Relaxed structures: ZrSn2S4Se2

In ZrSn2S4Se2, every Sn atom was replaced by Ti or Hf. Each began in the structure of ZrSn2S4Se2, and the atoms and the lattice relaxed within its symmetry.

ZrTi2S4Se2 (P3m1), held on the lattice of ZrSn2S4Se2, relaxed in PBE+D3(BJ) (GPAW):
{"group": "P3m1", "cell": {"a": 3.699, "c": 17.515}, "sites": [["S", "1b", "1/3", "2/3", 0.4176], ["S", "1b", "1/3", "2/3", 0.7365], ["S", "1c", "2/3", "1/3", 0.589], ["S", "1c", "2/3", "1/3", 0.9105], ["Se", "1b", "1/3", "2/3", 0.0849], ["Se", "1c", "2/3", "1/3", 0.2601], ["Ti", "1a", 0, 0, 0.3478], ["Ti", "1a", 0, 0, 0.6629], ["Zr", "1a", 0, 0, 0.9907]]}
